BeMn2Se2Te (P3m1)

This crystal was derived from BeZn2Se2Te (P3m1; itself made from ZnSe by substitution) by replacing Zn by Mn.

Method
PBEsol: plane-wave DFT (VASP), gave the structure
HSE06: hybrid DFT (VASP), relaxed for itself
MACE-MPA-0: machine-learned potential, relaxed for itself

Computing times, on virtual CPUs of a shared Intel Xeon server
Method | k-points | One run
PBEsol (VASP) | 8×8×3 | 3.1 min on 1 CPU
r2SCAN (VASP) | 8×8×3 | 3 min on 4 CPUs
HSE06 (VASP) | 4×4×2 | 6.9 min on 16 CPUs
SCAN0 (VASP) | 4×4×2 | 7.6 min on 16 CPUs
MACE-MPA-0 | n/a | under 1 s on 1 CPU
One run is the wall time to compute the 6-atom cell from scratch, at fixed geometry with those k-points, plus any analysis of its bands, orbitals and charges, which differs between methods. Semilocal runs correct the energies, forces and stresses of HSE06 (VASP) and SCAN0 (VASP) for a coarse k-mesh, and a single run's time leaves them out.

Spin-orbit coupling is left out of the properties listed below, though the crystal holds Te. The formation energy's elemental references include antiferromagnetic fcc Mn. The HSE06 k-mesh is coarse, which can put its gap about 0.1 eV off. Bulk BeMn2Se2Te was computed with parallel spins. At its relaxed geometry under PBEsol, the lower of two antiparallel starts ends about 215 meV per magnetic atom lower, so the moment, gap and stability given are not the ground state's.

Structure
{"space_group": "P3m1 (No. 156)", "abc_angstrom": [4.062, 4.062, 10.031], "angles": [90, 90, 120], "sites": [["Be", "1b", 0.3333, 0.6667, 0.3477], ["Mn", "1a", 0, 0, 0.9994], ["Mn", "1c", 0.6667, 0.3333, 0.6574], ["Se", "1c", 0.6667, 0.3333, 0.9084], ["Se", "1b", 0.3333, 0.6667, 0.5687], ["Te", "1a", 0, 0, 0.2683]]}

Properties
Band gap (eV): PBEsol gives 0.00, HSE06 gives 1.99
Formation energy (eV/atom): PBEsol gives −0.238, HSE06 gives −0.848, MACE-MPA-0 gives −0.384
Spin moment per atom (μB): PBEsol gives 1.66, HSE06 gives 1.67
Volume per atom (Å³): PBEsol gives 23.89, HSE06 gives 25.04, MACE-MPA-0 gives 25.30

It has no band gap in PBEsol. SCAN0 typically makes a semiconductor's gap 0.7 eV too wide. The hybrid SCAN0 in the program VASP disagrees on the band gap, giving 2.99 eV. TM in the program VASP has no result, as its relaxation didn't settle in 14 steps.

Stability
At 0 K, PBEsol finds no imaginary vibration at the zone centre.